Relaxed structures: Cd3SSe2

A uniaxial stress strained Cd3SSe2 along [001]. Positive strain is tensile. Indices refer to the conventional cell of the ordered crystal (Cm). On the hexagonal axes of the simpler crystal in which S and Se aren't told apart, [001] is of the type <0001>. The atoms and the rest of the lattice relaxed, so that the only stress is the imposed one.

Cd3SSe2 (Cm), relaxed in r2SCAN (VASP):
{"group": "Cm", "cell": {"a": 22.256, "b": 4.283, "c": 6.982, "beta": 90.02}, "sites": [["Cd", "2a", 0.0563, 0.5, 0.5128], ["Cd", "2a", 0.1111, 0, 0.9931], ["Cd", "2a", 0.2218, 0, 0.5126], ["Cd", "2a", 0.2739, 0.5, 0.9932], ["Cd", "2a", 0.3886, 0.5, 0.4954], ["Cd", "2a", 0.4484, 0, 0.9925], ["S", "2a", 0.0578, 0.5, 0.8786], ["S", "2a", 0.2207, 0, 0.8785], ["Se", "2a", 0.111, 0, 0.3754], ["Se", "2a", 0.2763, 0.5, 0.3746], ["Se", "2a", 0.3881, 0.5, 0.8754], ["Se", "2a", 0.4461, 0, 0.3729]]}

Cd3SSe2 (Cm), -0.5% uniaxial strain along [001], relaxed in r2SCAN (VASP):
{"group": "Cm", "cell": {"a": 22.292, "b": 4.29, "c": 6.949, "beta": 90.02}, "sites": [["Cd", "2a", 0.0563, 0.5, 0.512], ["Cd", "2a", 0.1111, 0, 0.9923], ["Cd", "2a", 0.2218, 0, 0.5119], ["Cd", "2a", 0.2738, 0.5, 0.9925], ["Cd", "2a", 0.3887, 0.5, 0.4948], ["Cd", "2a", 0.4484, 0, 0.9917], ["S", "2a", 0.0578, 0.5, 0.8793], ["S", "2a", 0.2207, 0, 0.8792], ["Se", "2a", 0.111, 0, 0.376], ["Se", "2a", 0.2763, 0.5, 0.3754], ["Se", "2a", 0.3881, 0.5, 0.8763], ["Se", "2a", 0.446, 0, 0.3736]]}

Cd3SSe2 (Cm), -0.5% uniaxial strain along [001], relaxed in PBEsol (VASP):
{"group": "Cm", "cell": {"a": 22.1, "b": 4.254, "c": 6.896, "beta": 90.02}, "sites": [["Cd", "2a", 0.0564, 0.5, 0.5125], ["Cd", "2a", 0.111, 0, 0.9921], ["Cd", "2a", 0.2218, 0, 0.5125], ["Cd", "2a", 0.2736, 0.5, 0.9926], ["Cd", "2a", 0.3888, 0.5, 0.4951], ["Cd", "2a", 0.4484, 0, 0.9913], ["S", "2a", 0.0578, 0.5, 0.8793], ["S", "2a", 0.2206, 0, 0.8793], ["Se", "2a", 0.1111, 0, 0.3757], ["Se", "2a", 0.2764, 0.5, 0.3752], ["Se", "2a", 0.3879, 0.5, 0.8763], ["Se", "2a", 0.4462, 0, 0.3732]]}

Cd3SSe2 (Cm), -1% uniaxial strain along [001], relaxed in r2SCAN (VASP):
{"group": "Cm", "cell": {"a": 22.329, "b": 4.297, "c": 6.914, "beta": 90.02}, "sites": [["Cd", "2a", 0.0516, 0.5, 0.0092], ["Cd", "2a", 0.1113, 0, 0.5058], ["Cd", "2a", 0.2262, 0, 0.0083], ["Cd", "2a", 0.2782, 0.5, 0.4888], ["Cd", "2a", 0.3889, 0.5, 0.0085], ["Cd", "2a", 0.4437, 0, 0.4887], ["S", "2a", 0.2793, 0.5, 0.12], ["S", "2a", 0.4422, 0, 0.12], ["Se", "2a", 0.054, 0.5, 0.6256], ["Se", "2a", 0.1119, 0, 0.1228], ["Se", "2a", 0.2236, 0, 0.6239], ["Se", "2a", 0.389, 0.5, 0.6233]]}

Cd3SSe2 (Cm), -1% uniaxial strain along [001], relaxed in PBEsol (VASP):
{"group": "Cm", "cell": {"a": 22.136, "b": 4.261, "c": 6.861, "beta": 90.02}, "sites": [["Cd", "2a", 0.0516, 0.5, 0.0095], ["Cd", "2a", 0.1112, 0, 0.5056], ["Cd", "2a", 0.2264, 0, 0.0082], ["Cd", "2a", 0.2782, 0.5, 0.4882], ["Cd", "2a", 0.389, 0.5, 0.0088], ["Cd", "2a", 0.4436, 0, 0.4882], ["S", "2a", 0.2794, 0.5, 0.1199], ["S", "2a", 0.4422, 0, 0.1199], ["Se", "2a", 0.0539, 0.5, 0.6261], ["Se", "2a", 0.1121, 0, 0.1228], ["Se", "2a", 0.2236, 0, 0.624], ["Se", "2a", 0.3889, 0.5, 0.6236]]}

Cd3SSe2 (Cm), -1.5% uniaxial strain along [001], relaxed in r2SCAN (VASP):
{"group": "Cm", "cell": {"a": 22.366, "b": 4.304, "c": 6.879, "beta": 90.02}, "sites": [["Cd", "2a", 0.0563, 0.5, 0.5105], ["Cd", "2a", 0.1111, 0, 0.9906], ["Cd", "2a", 0.2218, 0, 0.5104], ["Cd", "2a", 0.2738, 0.5, 0.9909], ["Cd", "2a", 0.3887, 0.5, 0.4936], ["Cd", "2a", 0.4484, 0, 0.99], ["S", "2a", 0.0578, 0.5, 0.8808], ["S", "2a", 0.2207, 0, 0.8807], ["Se", "2a", 0.111, 0, 0.3774], ["Se", "2a", 0.2764, 0.5, 0.3769], ["Se", "2a", 0.3881, 0.5, 0.8782], ["Se", "2a", 0.446, 0, 0.3752]]}

Cd3SSe2 (Cm), -1.5% uniaxial strain along [001], relaxed in PBEsol (VASP):
{"group": "Cm", "cell": {"a": 22.173, "b": 4.268, "c": 6.826, "beta": 90.02}, "sites": [["Cd", "2a", 0.0564, 0.5, 0.5111], ["Cd", "2a", 0.111, 0, 0.9904], ["Cd", "2a", 0.2218, 0, 0.5111], ["Cd", "2a", 0.2736, 0.5, 0.9909], ["Cd", "2a", 0.3888, 0.5, 0.4937], ["Cd", "2a", 0.4484, 0, 0.9896], ["S", "2a", 0.0578, 0.5, 0.8809], ["S", "2a", 0.2206, 0, 0.8809], ["Se", "2a", 0.1111, 0, 0.3771], ["Se", "2a", 0.2764, 0.5, 0.3767], ["Se", "2a", 0.3879, 0.5, 0.8781], ["Se", "2a", 0.4461, 0, 0.3747]]}

Cd3SSe2 (Cm), -1.5% uniaxial strain along [001], other dimensions held, relaxed in r2SCAN (VASP):
{"group": "Cm", "cell": {"a": 22.25, "b": 4.283, "c": 6.879, "beta": 90.02}, "sites": [["Cd", "2a", 0.0563, 0.5, 0.5112], ["Cd", "2a", 0.1111, 0, 0.9913], ["Cd", "2a", 0.2218, 0, 0.5111], ["Cd", "2a", 0.2738, 0.5, 0.9914], ["Cd", "2a", 0.3886, 0.5, 0.4939], ["Cd", "2a", 0.4484, 0, 0.9904], ["S", "2a", 0.0579, 0.5, 0.8804], ["S", "2a", 0.2207, 0, 0.8804], ["Se", "2a", 0.111, 0, 0.3769], ["Se", "2a", 0.2763, 0.5, 0.3762], ["Se", "2a", 0.3881, 0.5, 0.8775], ["Se", "2a", 0.446, 0, 0.3745]]}

Cd3SSe2 (Cm), -1.5% uniaxial strain along [001], other dimensions held, relaxed in PBEsol (VASP):
{"group": "Cm", "cell": {"a": 22.064, "b": 4.247, "c": 6.826, "beta": 90.02}, "sites": [["Cd", "2a", 0.0516, 0.5, 0.01], ["Cd", "2a", 0.1112, 0, 0.5059], ["Cd", "2a", 0.2265, 0, 0.0086], ["Cd", "2a", 0.2781, 0.5, 0.4883], ["Cd", "2a", 0.389, 0.5, 0.009], ["Cd", "2a", 0.4436, 0, 0.4883], ["S", "2a", 0.2794, 0.5, 0.1195], ["S", "2a", 0.4421, 0, 0.1195], ["Se", "2a", 0.0538, 0.5, 0.626], ["Se", "2a", 0.1121, 0, 0.1225], ["Se", "2a", 0.2236, 0, 0.6239], ["Se", "2a", 0.3889, 0.5, 0.6235]]}
